Relaxed structures: In2B3N5

The amount of C in In2B3N5 was varied, by putting it in place of one N atom (site 1 of 3) in cells of 20 and 10 atoms. In each cell the atoms and the lattice relaxed.

In2B3N5 (Imm2), relaxed in r2SCAN (VASP):
{"group": "Imm2", "cell": {"a": 2.875, "b": 14.235, "c": 4.399}, "sites": [["B", "2a", 0, 0, 0.979], ["B", "4d", 0, 0.2014, 0.0267], ["In", "4d", 0, 0.3878, 0.9949], ["N", "2b", 0, 0.5, 0.2953], ["N", "4d", 0, 0.0988, 0.1484], ["N", "4d", 0, 0.2749, 0.3178]]}

C substituting for N (site 1 of 3) in In2B3N5 (Imm2), 10% C, spin-polarized, relaxed in r2SCAN (VASP):
20
Lattice="2.8483 0.0265 -4.4598 2.8457 -0.0265 4.4582 1.4229 -7.1504 2.2723" pbc="T T T"
B 2.847 0.023 -4.353
N 2.843 -3.93 -1.411
N 2.858 -1.386 -0.66
B 2.84 -2.879 -0.091
In 2.838 -5.499 0.064
In 5.704 -5.498 0.061
C 1.426 -3.239 0.81
N 4.27 -3.22 0.805
N 1.421 -5.789 1.621
N 4.274 -5.739 1.604
B 1.424 -4.276 2.129
B 4.271 -4.274 2.161
In 1.423 -1.621 2.226
In 4.264 -1.625 2.247
B 4.269 -7.14 2.376
N 2.852 -3.957 3.046
N 5.687 -7.152 3.205
N 2.852 -7.133 3.191
N 2.833 -1.426 3.81
B 2.854 -2.907 4.37

C substituting for N (site 1 of 3) in In2B3N5 (Imm2), 10% C, spin-polarized, relaxed in PBEsol (VASP):
20
Lattice="2.8277 0.0329 -4.4496 2.8262 -0.03 4.4487 1.4095 -7.1375 2.2754" pbc="T T T"
B 2.828 0.025 -4.341
N 2.824 -3.914 -1.407
N 2.84 -1.384 -0.651
B 2.825 -2.876 -0.089
In 2.813 -5.483 0.07
In 5.663 -5.483 0.067
C 1.413 -3.241 0.81
N 4.235 -3.216 0.804
N 1.408 -5.781 1.633
N 4.241 -5.727 1.614
B 1.411 -4.264 2.138
B 4.237 -4.256 2.164
In 1.415 -1.619 2.214
In 4.236 -1.616 2.243
B 4.237 -7.127 2.379
N 2.827 -3.946 3.042
N 2.828 -7.12 3.188
N 5.644 -7.137 3.202
N 2.811 -1.429 3.808
B 2.829 -2.911 4.359

C substituting for N (site 1 of 3) in In2B3N5 (Imm2), 20% C, relaxed in r2SCAN (VASP):
10
Lattice="-2.8351 0 0 0 0.0795 -4.5255 1.4175 -7.0896 -2.134" pbc="T T T"
B -1.418 -7.009 -6.536
N 0 -6.993 -5.707
B 0 -2.772 -4.665
In 0 -5.369 -4.367
C -1.418 -3.185 -3.644
N -1.418 -5.737 -2.805
B -1.418 -4.237 -2.284
In -1.418 -1.536 -2.254
N 0 -3.924 -1.39
N 0 -1.397 -0.648

C substituting for N (site 1 of 3) in In2B3N5 (Imm2), 20% C, relaxed in PBEsol (VASP):
10
Lattice="-2.8082 0 0 0 0.0817 -4.519 1.4041 -7.0764 -2.1273" pbc="T T T"
N 0 -6.979 -5.697
B 0 -2.774 -4.649
In 0 -5.353 -4.363
B 0 0.08 -4.391
C -1.404 -3.183 -3.651
N -1.404 -5.726 -2.788
B -1.404 -4.216 -2.274
In -1.404 -1.539 -2.256
N 0 -3.909 -1.394
N 0 -1.395 -0.638
